Relaxed structures: K2HSBr

One point defect at a time was put into K2HSBr: S vacancy; S interstitial; Ne interstitial. The perfect cell has 40 atoms. Its lattice was held, and the atoms relaxed.

A neutral S vacancy in K2HSBr (P21/m), 40-atom cell, relaxed in HSE06:
39
Lattice="-5.5555 0 -9.0329 6.66 9.7205 0.0406 6.66 -9.7205 0.0406" pbc="T T T"
K -0.718 -3.781 -8.11
K -0.755 1.189 -8.06
K 5.942 1.351 -8.07
K -0.755 6.101 -8.06
S 2.523 -8.528 -7.85
S 2.523 -3.623 -7.85
S 2.566 1.252 -7.906
S 2.566 6.039 -7.906
H 3.338 1.179 -6.809
H 3.338 6.112 -6.809
H 3.273 -8.521 -6.736
H 3.273 -3.63 -6.736
K 2.162 -6.075 -5.667
Br 5.519 -6.075 -5.676
Br -1.165 -1.2 -5.664
K 2.129 -1.178 -5.661
K 2.166 3.645 -5.705
Br 5.53 3.645 -5.651
K 8.789 -1.252 -5.62
Br 5.495 -1.23 -5.623
Br 2.175 -3.638 -3.371
K 5.528 1.201 -3.323
Br 8.835 1.208 -3.33
Br 2.14 1.271 -3.328
Br 2.14 6.02 -3.328
K 5.528 6.09 -3.323
K 5.482 -8.289 -3.228
K 5.482 -3.861 -3.228
H 4.516 -1.317 -2.297
H 4.516 8.607 -2.297
H 4.407 3.645 -2.195
H 5.249 -6.075 -1.129
S 5.201 -1.298 -1.141
S 5.228 3.645 -1.131
K 8.607 3.645 -1.05
S 5.201 8.589 -1.141
K 1.841 -1.215 -1.003
K 8.501 -1.216 -0.963
K 8.394 -6.075 -0.892

A neutral S vacancy in K2HSBr (P21/m), 40-atom cell, relaxed in PBEsol:
39
Lattice="-5.3897 0 -8.7656 6.5374 9.5821 -0.0074 6.5374 -9.5821 -0.0074" pbc="T T T"
K -0.659 -3.726 -7.906
K -0.698 1.168 -7.864
K 5.878 1.33 -7.913
K -0.698 6.018 -7.864
S 2.528 -8.411 -7.652
S 2.528 -3.567 -7.652
S 2.566 1.233 -7.72
S 2.566 5.954 -7.72
H 3.348 1.165 -6.61
H 3.348 6.022 -6.61
H 3.288 -8.416 -6.525
H 3.288 -3.562 -6.525
Br 5.432 -5.989 -5.6
K 2.148 3.593 -5.581
K 2.144 -5.989 -5.54
Br -1.14 -1.175 -5.515
K 2.104 -1.152 -5.537
Br 5.397 -1.22 -5.523
K 8.641 -1.243 -5.544
Br 5.438 3.593 -5.544
Br 2.179 -3.573 -3.302
K 5.464 1.179 -3.276
Br 8.717 1.177 -3.309
Br 2.149 1.259 -3.252
Br 2.149 5.928 -3.252
K 5.464 6.008 -3.276
K 5.422 -8.168 -3.191
K 5.422 -3.809 -3.191
H 4.427 -1.312 -2.332
H 4.427 8.499 -2.332
H 4.329 3.593 -2.235
S 5.123 -1.282 -1.165
S 5.123 8.469 -1.165
H 5.163 -5.989 -1.134
S 5.147 3.593 -1.149
K 8.466 3.593 -1.084
K 1.828 -1.193 -0.987
K 8.366 -1.202 -0.995
K 8.274 -5.989 -0.912

A neutral S vacancy in K2HSBr (P21/m), 40-atom cell, relaxed in r2SCAN:
39
Lattice="-5.4845 0 -8.9212 6.6012 9.658 0.0239 6.6012 -9.658 0.0239" pbc="T T T"
K -0.705 -3.749 -8.007
K -0.738 1.181 -7.964
K 5.896 1.334 -7.984
K -0.738 6.063 -7.964
S 2.519 -8.475 -7.763
S 2.519 -3.598 -7.763
S 2.555 1.242 -7.82
S 2.555 6.002 -7.82
H 3.319 1.182 -6.715
H 3.319 6.061 -6.715
H 3.267 -8.47 -6.646
H 3.267 -3.602 -6.646
K 2.153 -6.036 -5.61
Br 5.475 -6.036 -5.64
Br -1.148 -1.189 -5.6
K 2.126 -1.168 -5.608
Br 5.453 -1.226 -5.577
K 8.727 -1.247 -5.584
K 2.156 3.622 -5.644
Br 5.479 3.622 -5.591
Br 2.169 -3.606 -3.344
K 5.489 1.19 -3.3
Br 8.771 1.191 -3.321
Br 2.143 1.258 -3.3
Br 2.143 5.985 -3.3
K 5.489 6.054 -3.3
K 5.447 -8.248 -3.215
K 5.447 -3.824 -3.215
H 4.473 -1.304 -2.303
H 4.473 8.548 -2.303
H 4.388 3.622 -2.22
H 5.198 -6.036 -1.13
S 5.164 -1.286 -1.15
S 5.187 3.622 -1.138
K 8.543 3.622 -1.065
S 5.164 8.53 -1.15
K 1.837 -1.205 -1.008
K 8.438 -1.21 -0.984
K 8.343 -6.036 -0.913

A neutral S interstitial in K2HSBr (P21/m), 40-atom cell, relaxed in HSE06:
41
Lattice="-5.5555 0 -9.0329 6.66 9.7205 0.0406 6.66 -9.7205 0.0406" pbc="T T T"
K -0.768 5.989 -8.057
K -0.678 1.112 -7.987
K 5.916 1.22 -8.023
K -0.789 -3.756 -7.923
S 2.516 -8.481 -7.785
S 2.574 -3.662 -7.838
S 2.611 1.254 -7.816
S 2.5 6.043 -7.82
H 3.293 -8.5 -6.69
H 3.347 -3.649 -6.738
H 3.341 1.341 -6.691
H 3.233 6.099 -6.697
K 2.224 -6.024 -5.656
K 2.166 -1.198 -5.721
Br 5.583 -1.246 -5.719
K 2.138 3.677 -5.66
Br 5.554 3.694 -5.691
Br 5.531 -6.075 -5.639
Br -1.15 -1.252 -5.596
K 8.85 -1.222 -5.561
K 5.774 1.364 -3.642
Br 2.118 1.298 -3.466
K -1.084 1.238 -3.385
Br 2.243 -3.595 -3.301
K 5.652 -3.625 -3.297
Br 8.948 1.256 -3.312
K 5.587 6.009 -3.297
Br 2.275 6.055 -3.345
H 3.723 -1.401 -2.602
H 4.546 8.483 -2.339
H 4.489 -6.079 -2.243
H 4.452 3.471 -2.201
S 4.316 -0.488 -1.797
S 5.237 -6.096 -1.128
S 5.278 3.547 -1.144
S 5.162 8.474 -1.146
K 8.52 -6.1 -0.943
K 8.71 -1.176 -0.885
K 8.551 3.638 -0.924
S 5.72 -1.614 -0.799
K 1.529 -1.236 -0.815

A neutral S interstitial in K2HSBr (P21/m), 40-atom cell, relaxed in PBEsol:
41
Lattice="-5.3897 0 -8.7656 6.5374 9.5821 -0.0075 6.5374 -9.5821 -0.0074" pbc="T T T"
K 5.858 1.206 -7.881
K -0.71 5.889 -7.875
K -0.637 1.072 -7.799
K -0.746 -3.708 -7.725
S 2.554 -3.599 -7.673
S 2.524 -8.344 -7.574
S 2.608 1.247 -7.63
S 2.5 5.956 -7.62
H 3.348 -3.562 -6.569
H 3.291 -8.354 -6.453
H 3.358 1.352 -6.501
H 3.236 6.001 -6.479
Br 5.49 -1.242 -5.657
K 2.145 -1.17 -5.608
Br 5.449 3.632 -5.592
Br 5.434 -5.982 -5.533
K 2.197 -5.912 -5.523
K 8.704 -1.206 -5.479
K 2.11 3.624 -5.529
Br -1.122 -1.248 -5.441
K 5.724 1.316 -3.6
Br 2.149 1.27 -3.388
K -1.007 1.213 -3.292
Br 8.852 1.249 -3.29
Br 2.289 5.973 -3.262
Br 2.262 -3.51 -3.208
K 5.591 -3.537 -3.243
K 5.533 5.916 -3.25
H 3.581 -1.479 -2.543
H 4.468 8.353 -2.383
H 4.42 -6 -2.294
H 4.368 3.416 -2.257
S 4.238 -0.495 -1.831
S 5.163 -5.998 -1.156
S 5.195 3.463 -1.18
S 5.098 8.349 -1.179
K 1.852 3.567 -0.965
K 8.416 3.591 -0.954
K 8.584 -1.145 -0.916
S 5.65 -1.58 -0.768
K 1.53 -1.202 -0.762

A neutral S interstitial in K2HSBr (P21/m), 40-atom cell, relaxed in r2SCAN:
41
Lattice="-5.4845 0 -8.9212 6.6012 9.658 0.0239 6.6012 -9.658 0.0239" pbc="T T T"
K -0.752 5.95 -7.968
K -0.673 1.097 -7.896
K 5.877 1.213 -7.946
K -0.777 -3.732 -7.832
S 2.556 -3.643 -7.764
S 2.512 -8.431 -7.695
S 2.6 1.25 -7.732
S 2.491 6.006 -7.732
H 3.326 -3.63 -6.661
H 3.28 -8.448 -6.592
H 3.329 1.332 -6.606
H 3.228 6.052 -6.61
K 2.154 -1.194 -5.668
Br 5.526 -1.241 -5.675
K 2.208 -5.987 -5.592
Br 5.483 -6.036 -5.588
K 2.13 3.655 -5.602
Br 5.497 3.674 -5.648
Br -1.139 -1.252 -5.536
K 8.777 -1.221 -5.52
K 5.743 1.357 -3.626
Br 2.124 1.282 -3.438
Br 2.237 -3.572 -3.266
K 5.599 -3.586 -3.273
K -1.059 1.221 -3.346
Br 8.895 1.24 -3.291
Br 2.269 6.019 -3.299
K 5.55 5.974 -3.278
H 3.688 -1.371 -2.59
H 4.464 -6.046 -2.261
H 4.488 8.425 -2.337
H 4.423 3.465 -2.225
S 4.296 -0.462 -1.786
S 5.24 3.514 -1.159
S 5.138 8.42 -1.161
S 5.203 -6.052 -1.138
K 1.862 3.589 -0.987
K 8.655 -1.164 -0.897
K 8.489 3.618 -0.944
S 5.693 -1.6 -0.779
K 1.54 -1.235 -0.821

A neutral Ne interstitial in K2HSBr (P21/m), 40-atom cell, relaxed in HSE06:
41
Lattice="-5.5555 0 -9.0329 6.66 9.7205 0.0406 6.66 -9.7205 0.0406" pbc="T T T"
K -0.748 6.041 -8.053
K -0.776 -3.655 -8.008
K -0.776 1.225 -8.008
K 5.912 1.249 -8.012
S 2.525 -8.502 -7.824
S 2.512 -3.662 -7.841
S 2.512 1.232 -7.841
S 2.525 6.072 -7.824
H 3.301 -3.611 -6.754
H 3.301 1.181 -6.754
H 3.265 -8.462 -6.704
H 3.265 6.032 -6.704
Br 5.44 -1.215 -5.792
K 2.178 -6.035 -5.651
K 8.856 -1.215 -5.671
K 2.178 3.604 -5.651
Br 5.544 -6.066 -5.631
Br -1.142 -1.215 -5.642
K 2.134 -1.215 -5.645
Br 5.544 3.636 -5.631
K -1.051 1.231 -3.356
K 5.571 -3.679 -3.311
Br 2.229 -3.619 -3.329
Ne 7.261 -1.215 -3.306
Br 2.229 1.189 -3.329
K 5.571 1.249 -3.311
Br 8.965 1.371 -3.296
Br 2.305 5.919 -3.336
K 5.609 6.06 -3.316
H 4.505 8.505 -2.267
H 4.447 -6.133 -2.201
H 4.448 -1.215 -2.168
H 4.447 3.703 -2.201
S 5.239 -6.054 -1.118
S 5.239 3.624 -1.118
S 5.218 8.505 -1.129
K 1.844 -1.215 -0.956
S 5.152 -1.215 -1.023
K 8.513 -6.105 -0.923
K 8.513 3.675 -0.923
K 8.583 -1.215 -0.802

A neutral Ne interstitial in K2HSBr (P21/m), 40-atom cell, relaxed in PBEsol:
41
Lattice="-5.3897 0 -8.7656 6.5374 9.5821 -0.0074 6.5374 -9.5821 -0.0074" pbc="T T T"
K 5.845 1.237 -7.864
K -0.692 5.949 -7.857
K -0.722 -3.603 -7.808
K -0.722 1.207 -7.808
S 2.51 -3.609 -7.654
S 2.51 1.213 -7.654
S 2.524 -8.377 -7.63
S 2.524 5.981 -7.63
H 3.309 -3.551 -6.556
H 3.309 1.156 -6.556
H 3.272 -8.336 -6.496
H 3.272 5.941 -6.496
Br 5.346 -1.198 -5.705
K 8.713 -1.198 -5.59
Br 5.446 -5.981 -5.535
K 2.153 -5.946 -5.523
Br -1.113 -1.198 -5.496
K 2.109 -1.198 -5.52
K 2.153 3.55 -5.523
Br 5.446 3.586 -5.535
Br 2.244 -3.564 -3.251
K 5.512 -3.62 -3.269
Ne 7.165 -1.198 -3.272
K -0.981 1.213 -3.262
Br 2.244 1.169 -3.251
K 5.512 1.224 -3.269
Br 8.857 1.348 -3.268
Br 2.319 5.839 -3.26
K 5.556 5.974 -3.27
H 4.432 8.384 -2.303
H 4.36 -6.057 -2.236
H 4.342 -1.198 -2.192
H 4.36 3.662 -2.236
S 5.161 -5.966 -1.142
S 5.161 3.57 -1.142
S 5.145 8.384 -1.146
S 5.071 -1.198 -1.044
K 8.38 -6.018 -0.95
K 1.825 -1.198 -0.93
K 8.38 3.623 -0.95
K 8.454 -1.198 -0.829

A neutral Ne interstitial in K2HSBr (P21/m), 40-atom cell, relaxed in r2SCAN:
41
Lattice="-5.4845 0 -8.9212 6.6012 9.658 0.0239 6.6012 -9.658 0.0239" pbc="T T T"
K -0.739 6.003 -7.962
K -0.76 -3.635 -7.906
K -0.76 1.22 -7.906
K 5.862 1.24 -7.939
S 2.503 -3.638 -7.76
S 2.503 1.224 -7.76
S 2.512 -8.447 -7.735
S 2.512 6.033 -7.735
H 3.284 -3.589 -6.667
H 3.284 1.175 -6.667
H 3.253 -8.422 -6.615
H 3.253 6.007 -6.615
Br 5.393 -1.207 -5.744
K 2.17 -6.001 -5.593
Br 5.496 -6.022 -5.578
Br -1.133 -1.207 -5.579
K 2.122 -1.207 -5.595
K 8.774 -1.207 -5.604
K 2.17 3.587 -5.593
Br 5.496 3.607 -5.578
Br 2.235 -3.597 -3.298
K 5.544 -3.631 -3.293
Ne 7.189 -1.207 -3.287
K -1.026 1.224 -3.315
Br 2.235 1.182 -3.298
K 5.544 1.216 -3.293
Br 8.902 1.34 -3.276
Br 2.301 5.904 -3.3
K 5.575 6.019 -3.291
H 4.471 8.451 -2.278
H 4.429 -6.068 -2.224
H 4.414 -1.207 -2.171
H 4.429 3.653 -2.224
S 5.206 -6.01 -1.129
S 5.206 3.596 -1.129
S 5.183 8.451 -1.137
K 1.835 -1.207 -0.953
S 5.114 -1.207 -1.023
K 1.857 3.592 -0.965
K 8.458 3.651 -0.941
K 8.506 -1.207 -0.848
